Relaxed structures: SrNiGe2

Films of SrNiGe2 with (001) faces were cut to different thicknesses. Each has the bulk's composition, and bare surfaces. The in-plane lattice was held at the bulk's, and all atoms relaxed.

The (001) surface of SrNiGe2 (Cmcm), 4.2 Å film, relaxed in r2SCAN (VASP):
8
Lattice="8.8619 -0.0054 0 -1.0914 4.2659 0 0 0 15.0834" pbc="T T F"
Sr 1.802 0.461 6.275
Ge 3.822 3.25 6.448
Ge 7.549 1.931 6.647
Ni 5.307 1.358 6.751
Ni 2.463 2.903 8.332
Ge 0.222 2.329 8.436
Ge 3.948 1.01 8.635
Sr 5.968 3.799 8.809

The (001) surface of SrNiGe2 (Cmcm), 4.2 Å film, relaxed in PBEsol (VASP):
8
Lattice="8.7975 0.0063 0 -1.0779 4.2131 0 0 0 15.0834" pbc="T T F"
Sr 1.809 0.463 6.287
Ge 3.82 3.222 6.426
Ge 7.481 1.914 6.642
Ni 5.257 1.345 6.754
Ni 2.462 2.874 8.329
Ge 0.238 2.305 8.442
Ge 3.9 0.998 8.658
Sr 5.911 3.757 8.796

The (001) surface of SrNiGe2 (Cmcm), 6.3 Å film, relaxed in r2SCAN (VASP):
12
Lattice="8.8619 -0.0054 0 -1.0914 4.2659 0 0 0 17.1669" pbc="T T F"
Sr 1.748 0.447 6.375
Ge 7.574 1.938 6.481
Ge 3.753 3.233 6.462
Ni 5.268 1.348 6.613
Ge 4.068 1.041 8.583
Ge 0.101 2.298 8.583
Ni 2.47 2.904 8.583
Sr 6.039 3.818 8.583
Ni 5.268 1.348 10.554
Ge 7.574 1.938 10.686
Ge 3.753 3.233 10.705
Sr 1.748 0.447 10.792

The (001) surface of SrNiGe2 (Cmcm), 6.3 Å film, relaxed in PBEsol (VASP):
12
Lattice="8.7975 0.0063 0 -1.0779 4.2131 0 0 0 17.1669" pbc="T T F"
Sr 1.745 0.446 6.406
Ge 7.509 1.921 6.486
Ge 3.731 3.199 6.462
Ni 5.231 1.338 6.604
Ge 4.047 1.035 8.583
Ge 0.114 2.274 8.583
Ni 2.452 2.872 8.583
Sr 5.994 3.778 8.583
Ni 5.231 1.338 10.563
Ge 7.509 1.921 10.681
Ge 3.731 3.199 10.705
Sr 1.745 0.446 10.761

The (001) surface of SrNiGe2 (Cmcm), 8.3 Å film, relaxed in r2SCAN (VASP):
16
Lattice="8.8619 -0.0054 0 -1.0914 4.2659 0 0 0 19.2503" pbc="T T F"
Sr 1.845 0.472 6.337
Ge 3.81 3.247 6.448
Ge 7.586 1.941 6.456
Ni 5.334 1.365 6.589
Ge 0.136 2.307 8.45
Ni 2.507 2.914 8.487
Ge 4.214 1.078 8.604
Sr 6.047 3.82 8.674
Sr 1.724 0.441 10.577
Ge 3.557 3.183 10.647
Ni 5.263 1.346 10.763
Ge 7.635 1.953 10.8
Ni 2.436 2.896 12.661
Ge 3.961 1.013 12.802
Ge 0.184 2.32 12.795
Sr 5.926 3.789 12.913

The (001) surface of SrNiGe2 (Cmcm), 8.3 Å film, relaxed in PBEsol (VASP):
16
Lattice="8.7975 0.0063 0 -1.0779 4.2131 0 0 0 19.2503" pbc="T T F"
Sr 1.819 0.465 6.376
Ge 7.528 1.926 6.452
Ge 3.779 3.211 6.462
Ni 5.285 1.352 6.595
Ge 0.132 2.278 8.479
Ni 2.474 2.877 8.501
Ge 4.166 1.066 8.612
Sr 5.999 3.779 8.662
Sr 1.721 0.44 10.588
Ge 3.554 3.154 10.638
Ni 5.245 1.342 10.75
Ge 7.588 1.941 10.771
Ni 2.435 2.867 12.656
Ge 3.94 1.008 12.788
Ge 0.191 2.293 12.799
Sr 5.901 3.754 12.875
